Relaxed structures: K3NbO8

Biaxial strain was applied to K3NbO8 in the (100) plane. Positive strain is tensile. Indices refer to the conventional cell of the ordered crystal (I-42m). The atoms and the rest of the lattice relaxed, so that the only stress is the imposed one.

K3NbO8 (I-42m), +1.2% biaxial strain in the (100) plane, relaxed in r2SCAN (VASP):
{"group": "I222", "cell": {"a": 6.775, "b": 6.897, "c": 7.839}, "sites": [["K", "2c", 0, 0, 0.5], ["K", "4j", 0, 0.5, 0.2505], ["Nb", "2a", 0, 0, 0], ["O", "8k", 0.1394, 0.1397, 0.8105], ["O", "8k", 0.2141, 0.2108, 0.9791]]}

K3NbO8 (I-42m), +1.2% biaxial strain in the (100) plane, relaxed in PBEsol (GPAW):
{"group": "I222", "cell": {"a": 6.739, "b": 6.86, "c": 7.841}, "sites": [["K", "2c", 0, 0, 0.5], ["K", "4j", 0, 0.5, 0.2512], ["Nb", "2a", 0, 0, 0], ["O", "8k", 0.1402, 0.1405, 0.8116], ["O", "8k", 0.214, 0.2106, 0.9782]]}

K3NbO8 (I-42m), +2.4% biaxial strain in the (100) plane, relaxed in r2SCAN (VASP):
{"group": "I222", "cell": {"a": 6.736, "b": 6.979, "c": 7.932}, "sites": [["K", "2c", 0, 0, 0.5], ["K", "4j", 0, 0.5, 0.2518], ["Nb", "2a", 0, 0, 0], ["O", "8k", 0.1388, 0.1394, 0.8125], ["O", "8k", 0.2153, 0.2086, 0.9792]]}

K3NbO8 (I-42m), +2.4% biaxial strain in the (100) plane, relaxed in PBEsol (GPAW):
{"group": "I222", "cell": {"a": 6.701, "b": 6.941, "c": 7.934}, "sites": [["K", "2c", 0, 0, 0.5], ["K", "4j", 0, 0.5, 0.2533], ["Nb", "2a", 0, 0, 0], ["O", "8k", 0.1397, 0.1402, 0.8137], ["O", "8k", 0.2152, 0.2084, 0.9784]]}

K3NbO8 (I-42m), +3.6% biaxial strain in the (100) plane, relaxed in r2SCAN (VASP):
{"group": "I222", "cell": {"a": 6.7, "b": 7.06, "c": 8.025}, "sites": [["K", "2c", 0, 0, 0.5], ["K", "4j", 0, 0.5, 0.2537], ["Nb", "2a", 0, 0, 0], ["O", "8k", 0.1383, 0.1391, 0.8145], ["O", "8k", 0.2166, 0.2063, 0.9792]]}

K3NbO8 (I-42m), +3.6% biaxial strain in the (100) plane, relaxed in PBEsol (GPAW):
{"group": "I222", "cell": {"a": 6.666, "b": 7.023, "c": 8.026}, "sites": [["K", "2c", 0, 0, 0.5], ["K", "4j", 0, 0.5, 0.2561], ["Nb", "2a", 0, 0, 0], ["O", "8k", 0.1393, 0.1398, 0.8157], ["O", "8k", 0.2165, 0.206, 0.9785]]}

K3NbO8 (I-42m), +3.6% biaxial strain in the (100) plane, other dimensions held, relaxed in r2SCAN (VASP):
{"group": "I222", "cell": {"a": 6.815, "b": 7.06, "c": 8.025}, "sites": [["K", "2c", 0, 0, 0.5], ["K", "4j", 0, 0.5, 0.2536], ["Nb", "2a", 0, 0, 0], ["O", "8k", 0.1381, 0.1382, 0.8147], ["O", "8k", 0.2135, 0.2062, 0.9798]]}

K3NbO8 (I-42m), +3.6% biaxial strain in the (100) plane, other dimensions held, relaxed in PBEsol (GPAW):
{"group": "I222", "cell": {"a": 6.779, "b": 7.023, "c": 8.026}, "sites": [["K", "2c", 0, 0, 0.5], ["K", "4j", 0, 0.5, 0.2553], ["Nb", "2a", 0, 0, 0], ["O", "8k", 0.139, 0.1388, 0.8158], ["O", "8k", 0.2134, 0.2059, 0.9789]]}
